Relaxed structures: Pt3SeS5

Biaxial strain was applied to Pt3SeS5 in the (0001) plane. Positive strain is tensile. The atoms and the rest of the lattice relaxed, so that the only stress is the imposed one.

Pt3SeS5 (P3m1), -1.5% biaxial strain in the (0001) plane, relaxed in rev-vdW-DF2 (VASP):
{"group": "P3m1", "cell": {"a": 3.562, "c": 15.255}, "sites": [["Pt", "1b", "1/3", "2/3", 0.3417], ["Pt", "1b", "1/3", "2/3", 0.6658], ["Pt", "1b", "1/3", "2/3", 0.9893], ["S", "1a", 0, 0, 0.4226], ["S", "1a", 0, 0, 0.7468], ["S", "1c", "2/3", "1/3", 0.2604], ["S", "1c", "2/3", "1/3", 0.5849], ["S", "1c", "2/3", "1/3", 0.9073], ["Se", "1a", 0, 0, 0.0813]]}

Pt3SeS5 (P3m1), +1.5% biaxial strain in the (0001) plane, relaxed in rev-vdW-DF2 (VASP):
{"group": "P3m1", "cell": {"a": 3.67, "c": 14.317}, "sites": [["Pt", "1b", "1/3", "2/3", 0.3392], ["Pt", "1b", "1/3", "2/3", 0.6655], ["Pt", "1b", "1/3", "2/3", 0.992], ["S", "1a", 0, 0, 0.4217], ["S", "1a", 0, 0, 0.7479], ["S", "1c", "2/3", "1/3", 0.2569], ["S", "1c", "2/3", "1/3", 0.5834], ["S", "1c", "2/3", "1/3", 0.9083], ["Se", "1a", 0, 0, 0.085]]}

Pt3SeS5 (P3m1), +3% biaxial strain in the (0001) plane, relaxed in rev-vdW-DF2 (VASP):
{"group": "P3m1", "cell": {"a": 3.725, "c": 13.97}, "sites": [["Pt", "1b", "1/3", "2/3", 0.3384], ["Pt", "1b", "1/3", "2/3", 0.6654], ["Pt", "1b", "1/3", "2/3", 0.9931], ["S", "1a", 0, 0, 0.421], ["S", "1a", 0, 0, 0.7479], ["S", "1c", "2/3", "1/3", 0.256], ["S", "1c", "2/3", "1/3", 0.5832], ["S", "1c", "2/3", "1/3", 0.9091], ["Se", "1a", 0, 0, 0.086]]}

Pt3SeS5 (P3m1), +3% biaxial strain in the (0001) plane, other dimensions held, relaxed in rev-vdW-DF2 (VASP):
{"group": "P3m1", "cell": {"a": 3.725, "c": 14.748}, "sites": [["Pt", "1b", "1/3", "2/3", 0.3399], ["Pt", "1b", "1/3", "2/3", 0.6656], ["Pt", "1b", "1/3", "2/3", 0.9917], ["S", "1a", 0, 0, 0.4185], ["S", "1a", 0, 0, 0.7441], ["S", "1c", "2/3", "1/3", 0.2614], ["S", "1c", "2/3", "1/3", 0.5873], ["S", "1c", "2/3", "1/3", 0.9115], ["Se", "1a", 0, 0, 0.0802]]}
